Computed properties of Cd4BeSeTe4 (R3m)

Cd4BeSeTe4 was built from Cd4ZnSeTe4 (R3m; itself made from CdTe by substitution) by replacing Zn by Be.

The geometry is from HSE06 (our DFT code, 420 eV cutoff) under symmetry constraints. Single-point runs followed with TASK (VASP). Values from r2SCAN (our DFT code) and the machine-learned potential PET-OMat-S follow a separate relaxation.

Computing times, on virtual CPUs of a shared AMD EPYC server
Method | k-points | One run
HSE06 (our DFT code) | 5×5×5 | 75 s on 8 CPUs
r2SCAN (our DFT code) | 8×8×8 | 2.9 min on 2 CPUs
TASK (VASP) | 8×8×8 | not given
HSE12s (our DFT code) | 5×5×5 | 72 s on 8 CPUs
PET-OMat-S | n/a | 2.2 s on 1 CPU
One run is the wall time to compute the 10-atom cell from scratch, at fixed geometry with those k-points, plus any analysis of its bands, orbitals and charges, which differs between methods. Semilocal runs correct the energies, forces and stresses of HSE06 (our DFT code) for a coarse k-mesh, and a single run's time leaves them out.

Spin-orbit coupling is left out of the properties listed below, though the crystal holds Te. TASK is a meta-GGA for band gaps, whose exchange depends strongly on the kinetic energy density, with LDA correlation.

data_Cd4BeSeTe4
_symmetry_space_group_name_H-M 'R3m'
_symmetry_Int_Tables_number 160
_cell_length_a 4.443
_cell_length_b 4.443
_cell_length_c 55.063
_cell_angle_alpha 90
_cell_angle_beta 90
_cell_angle_gamma 120
loop_
_atom_site_label
_atom_site_fract_x
_atom_site_fract_y
_atom_site_fract_z
Be1 0 0 0.1996
Se1 0 0 0.3499
Cd1 0 0 0.0014
Cd2 0 0 0.5965
Cd3 0 0 0.8024
Cd4 0 0 0.3979
Te1 0 0 0.9501
Te2 0 0 0.5452
Te3 0 0 0.1556
Te4 0 0 0.7513

Be has 4 Te at 2.42 to 2.65 Å.

At 0 K, PET-OMat-S finds no imaginary vibration in a supercell of 40 atoms.

Property | Method and value
Band gap (eV) | HSE06 gives 1.39, r2SCAN gives 1.02, TASK gives 1.79
Formation energy (eV/atom) | HSE06 gives −0.551, r2SCAN gives −0.528, PET-OMat-S gives −0.420
Volume per atom (Å³) | HSE06 gives 31.38, r2SCAN gives 31.39, PET-OMat-S gives 32.23
Bulk modulus (GPa) | PET-OMat-S gives 39
Harmonic-mean electron mass (m_e) | r2SCAN gives 0.126
Harmonic-mean hole mass (m_e) | r2SCAN gives 0.25

In HSE06 the gap is direct. PBEsol in our DFT code disagrees on the band gap, giving 0.54 eV.